NbRh2Cu3Al2 (P3m1)

This crystal was built from NbIr2Cu3Al2 (P3m1; itself made from IrAl3 by substitution) by replacing Ir by Rh.

How was it computed?
The geometry is from r2SCAN (VASP, 500 eV cutoff) under symmetry constraints. Single-point runs followed with the hybrid HSE06 (VASP). Values from PBEsol (GPAW) and the machine-learned potential SevenNet-0 follow a separate relaxation.

Computing times, on virtual CPUs of a shared Intel Xeon server
Method | k-points | One run
r2SCAN (VASP) | 11×11×5 | not given
r2SCAN (GPAW) | 11×11×5 | 3.1 min on 8 CPUs
PBEsol (GPAW) | 11×11×5 | 85 s on 6 CPUs
TM (VASP) | 11×11×5 | not given
rSCAN (VASP) | 11×11×5 | not given
HSE06 (VASP) | 10×10×4 | not given
SevenNet-0 | n/a | under 1 s on 1 CPU
One run is the wall time to compute the 8-atom cell from scratch, at fixed geometry with those k-points, plus any analysis of its bands, orbitals and charges, which differs between methods. HSE06 (VASP) takes its exact exchange from every second k-point along each axis.

A machine-learned potential finds that this structure, once disturbed, distorts and gains at least 45 meV per atom. HSE06 tends to make a metal's bands too wide and its moments too large, so a GGA is often nearer to measurement. The density of states is a broadened average over interpolated bands, and can be 20% or more from the value at the Fermi level itself.

Where are the atoms?
The crystal is trigonal, P3m1 (No. 156), with a = 4.133 Å, c = 7.791 Å. Its sites are Al 1c (2/3, 1/3, 0.723), 1b (1/3, 2/3, 0.426); Cu 1c (2/3, 1/3, 0.365), 1a (0, 0, 0.558), 1a (0, 0, 0.891); Nb 1b (1/3, 2/3, 0.077); Rh 1a (0, 0, 0.216), 1b (1/3, 2/3, 0.745).

What does the calculation predict?
Property | r2SCAN | HSE06 | PBEsol | SevenNet-0
Formation energy (eV/atom) | −0.301 | n/a | −0.250 | −0.368
Volume per atom (Å³) | 14.41 | n/a | 14.31 | 14.68
Bulk modulus (GPa) | n/a | n/a | n/a | 174
Density of states at E_F (states/eV per atom) | 0.45 | 0.31 | 0.51 | n/a

It has no band gap in r2SCAN, and the states at the Fermi level are mainly Rh d, Nb d and Cu d. It has none in HSE06 either.

What is known of its stability?
At 0 K, SevenNet-0 finds no imaginary vibration in a supercell of 32 atoms.